Relaxed structures: Cd3Se2Te

In Cd3Se2Te, one Se atom in 18 (site 1 of 2) was replaced by S or As. All runs used one cell of 54 atoms, in which the atoms and the lattice relaxed.

S substituting for Se (site 1 of 2) in Cd3Se2Te (P3m1), 1 in 18, relaxed in r2SCAN (our DFT code):
{"group": "R3m", "cell": {"a": 13.294, "c": 32.564}, "sites": [["Cd", "3a", 0, 0, 0.3353], ["Cd", "3a", 0, 0, 0.6666], ["Cd", "3a", 0, 0, 0.9998], ["Cd", "9b", 0.1109, 0.2217, 0.5604], ["Cd", "9b", 0.111, 0.2219, 0.8938], ["Cd", "9b", 0.111, 0.5555, 0.8938], ["Cd", "9b", 0.2148, 0.1074, 0.4391], ["Cd", "9b", 0.2221, 0.4441, 0.4398], ["Cd", "9b", 0.2221, 0.4442, 0.7732], ["Cd", "18c", 0, 0.3335, 0.9999], ["S", "3a", 0, 0, 0.4144], ["Se", "3a", 0, 0, 0.0814], ["Se", "3a", 0, 0, 0.7482], ["Se", "9b", 0.1106, 0.2212, 0.3086], ["Se", "9b", 0.111, 0.5555, 0.6417], ["Se", "9b", 0.1111, 0.5555, 0.3083], ["Se", "18c", 0.0017, 0.3346, 0.0816], ["Te", "9b", 0.2219, 0.1109, 0.5262], ["Te", "9b", 0.2221, 0.4442, 0.5268], ["Te", "9b", 0.2221, 0.4443, 0.8601]]}

S substituting for Se (site 1 of 2) in Cd3Se2Te (P3m1), 1 in 18, relaxed in PBEsol (our DFT code):
{"group": "R3m", "cell": {"a": 13.171, "c": 32.273}, "sites": [["Cd", "3a", 0, 0, 0.3353], ["Cd", "3a", 0, 0, 0.6665], ["Cd", "3a", 0, 0, 0.9998], ["Cd", "9b", 0.1109, 0.2217, 0.5604], ["Cd", "9b", 0.1109, 0.2219, 0.8938], ["Cd", "9b", 0.111, 0.5555, 0.8937], ["Cd", "9b", 0.2146, 0.1073, 0.4391], ["Cd", "9b", 0.2221, 0.4441, 0.4398], ["Cd", "9b", 0.2221, 0.4442, 0.7733], ["Cd", "18c", 0, 0.3336, 0.9999], ["S", "3a", 0, 0, 0.4144], ["Se", "3a", 0, 0, 0.0815], ["Se", "3a", 0, 0, 0.7482], ["Se", "9b", 0.1106, 0.2212, 0.3085], ["Se", "9b", 0.111, 0.5555, 0.6417], ["Se", "9b", 0.1111, 0.5555, 0.3083], ["Se", "18c", 0.0018, 0.3346, 0.0816], ["Te", "9b", 0.2219, 0.111, 0.5262], ["Te", "9b", 0.2221, 0.4442, 0.5267], ["Te", "9b", 0.2221, 0.4442, 0.8601]]}

S substituting for Se (site 1 of 2) in Cd3Se2Te (P3m1), 1 in 18, relaxed in LDA (CP2K):
{"group": "R3m", "cell": {"a": 13.081, "c": 32.102}, "sites": [["Cd", "3a", 0, 0, 0.3352], ["Cd", "3a", 0, 0, 0.6665], ["Cd", "3a", 0, 0, 0.9998], ["Cd", "9b", 0.1109, 0.2217, 0.5606], ["Cd", "9b", 0.1109, 0.2219, 0.8941], ["Cd", "9b", 0.1111, 0.5555, 0.894], ["Cd", "9b", 0.2151, 0.1075, 0.439], ["Cd", "9b", 0.2221, 0.4441, 0.4396], ["Cd", "9b", 0.2221, 0.4442, 0.7731], ["Cd", "18c", 0.0002, 0.3333, 0.3333], ["S", "3a", 0, 0, 0.4144], ["Se", "3a", 0, 0, 0.0814], ["Se", "3a", 0, 0, 0.7482], ["Se", "9b", 0.1106, 0.2212, 0.3086], ["Se", "9b", 0.111, 0.5555, 0.6418], ["Se", "9b", 0.1111, 0.5555, 0.3084], ["Se", "18c", 0.0017, 0.3345, 0.0816], ["Te", "9b", 0.222, 0.111, 0.5261], ["Te", "9b", 0.2221, 0.4442, 0.5266], ["Te", "9b", 0.2221, 0.4442, 0.86]]}

As substituting for Se (site 1 of 2) in Cd3Se2Te (P3m1), 1 in 18, relaxed in r2SCAN (our DFT code):
{"group": "R3m", "cell": {"a": 13.27, "c": 32.775}, "sites": [["As", "3a", 0, 0, 0.0814], ["Cd", "3a", 0, 0, 0.0031], ["Cd", "3a", 0, 0, 0.3335], ["Cd", "3a", 0, 0, 0.6667], ["Cd", "9b", 0.1101, 0.2203, 0.2276], ["Cd", "9b", 0.1106, 0.5553, 0.5614], ["Cd", "9b", 0.111, 0.5555, 0.2278], ["Cd", "9b", 0.2141, 0.107, 0.1047], ["Cd", "9b", 0.2217, 0.4435, 0.1059], ["Cd", "9b", 0.2219, 0.4439, 0.4394], ["Cd", "18c", 0, 0.3344, 0.6671], ["Se", "3a", 0, 0, 0.4148], ["Se", "3a", 0, 0, 0.748], ["Se", "9b", 0.1107, 0.5554, 0.3084], ["Se", "9b", 0.1109, 0.5555, 0.6413], ["Se", "9b", 0.1111, 0.2222, 0.3082], ["Se", "18c", 0.0008, 0.3339, 0.4149], ["Te", "9b", 0.2216, 0.4433, 0.8594], ["Te", "9b", 0.2219, 0.1109, 0.8598], ["Te", "9b", 0.2219, 0.4438, 0.1932]]}

As substituting for Se (site 1 of 2) in Cd3Se2Te (P3m1), 1 in 18, relaxed in PBEsol (our DFT code):
{"group": "R3m", "cell": {"a": 13.145, "c": 32.487}, "sites": [["As", "3a", 0, 0, 0.0815], ["Cd", "3a", 0, 0, 0.0031], ["Cd", "3a", 0, 0, 0.3335], ["Cd", "3a", 0, 0, 0.6667], ["Cd", "9b", 0.1101, 0.2202, 0.2275], ["Cd", "9b", 0.1105, 0.5553, 0.5614], ["Cd", "9b", 0.111, 0.5555, 0.2277], ["Cd", "9b", 0.2146, 0.1073, 0.1049], ["Cd", "9b", 0.2218, 0.4435, 0.106], ["Cd", "9b", 0.2219, 0.4439, 0.4395], ["Cd", "18c", 0.0011, 0.3333, 0.0004], ["Se", "3a", 0, 0, 0.4148], ["Se", "3a", 0, 0, 0.7481], ["Se", "9b", 0.1107, 0.5554, 0.3083], ["Se", "9b", 0.1111, 0.2221, 0.9747], ["Se", "9b", 0.1111, 0.2222, 0.3081], ["Se", "18c", 0.0007, 0.334, 0.4149], ["Te", "9b", 0.2216, 0.4432, 0.8593], ["Te", "9b", 0.2218, 0.1109, 0.8597], ["Te", "9b", 0.2219, 0.4438, 0.1931]]}

As substituting for Se (site 1 of 2) in Cd3Se2Te (P3m1), 1 in 18, relaxed in LDA (CP2K):
{"group": "R3m", "cell": {"a": 13.064, "c": 32.253}, "sites": [["As", "3a", 0, 0, 0.4148], ["Cd", "3a", 0, 0, 0.3363], ["Cd", "3a", 0, 0, 0.6667], ["Cd", "3a", 0, 0, 0], ["Cd", "9b", 0.1101, 0.2203, 0.5608], ["Cd", "9b", 0.1105, 0.5553, 0.8948], ["Cd", "9b", 0.111, 0.5555, 0.5611], ["Cd", "9b", 0.2146, 0.1073, 0.4382], ["Cd", "9b", 0.2218, 0.4436, 0.4392], ["Cd", "9b", 0.2219, 0.4439, 0.7727], ["Cd", "18c", 0.0011, 0.3334, 0.3337], ["Se", "3a", 0, 0, 0.0814], ["Se", "3a", 0, 0, 0.7481], ["Se", "9b", 0.1107, 0.5553, 0.6418], ["Se", "9b", 0.111, 0.222, 0.3082], ["Se", "9b", 0.1111, 0.2222, 0.6415], ["Se", "18c", 0.0001, 0.3327, 0.0816], ["Te", "9b", 0.2216, 0.4431, 0.1926], ["Te", "9b", 0.2218, 0.1109, 0.1931], ["Te", "9b", 0.2219, 0.4438, 0.5264]]}
